Trigonal NbWHf2Se8 from first principles

This crystal was derived from NbWRe2Se8 (P3m1; itself made from WSe2 by substitution) by replacing Re by Hf.

Structure relaxed by rev-vdW-DF2 in the program VASP. Also run on that structure: r2SCAN (VASP).

Computing times, on virtual CPUs of a shared server
Method | k-points | One run
rev-vdW-DF2 (VASP) | 11×11×1 | 11 min on 8 CPUs
r2SCAN (VASP) | 11×11×1 | 27 min on 2 CPUs
One run is the wall time to compute the 12-atom cell from scratch, at fixed geometry with those k-points, plus any analysis of its bands, orbitals and charges, which differs between methods.

The density of states is a broadened average over interpolated bands, and can be 20% or more from the value at the Fermi level itself.

{"space_group": "P3m1 (No. 156)", "abc_angstrom": [3.512, 3.512, 25.867], "angles": [90, 90, 120], "sites": [["Se", "1a", 0, 0, 0.4438], ["Se", "1b", 0.3333, 0.6667, 0.1892], ["Se", "1a", 0, 0, 0.311], ["Se", "1b", 0.3333, 0.6667, 0.0564], ["Se", "1a", 0, 0, 0.9371], ["Se", "1b", 0.3333, 0.6667, 0.6893], ["Se", "1a", 0, 0, 0.8087], ["Se", "1b", 0.3333, 0.6667, 0.5645], ["Nb", "1b", 0.3333, 0.6667, 0.8732], ["W", "1a", 0, 0, 0.627], ["Hf", "1b", 0.3333, 0.6667, 0.3772], ["Hf", "1a", 0, 0, 0.1228]]}

Volume per atom (Å³): rev-vdW-DF2 gives 23.02
Density of states within 0.4 eV of E_F (states/eV per atom): rev-vdW-DF2 gives 0.36, r2SCAN gives 0.30

It has no band gap in rev-vdW-DF2, and the states at the Fermi level are mainly Nb d and Se p.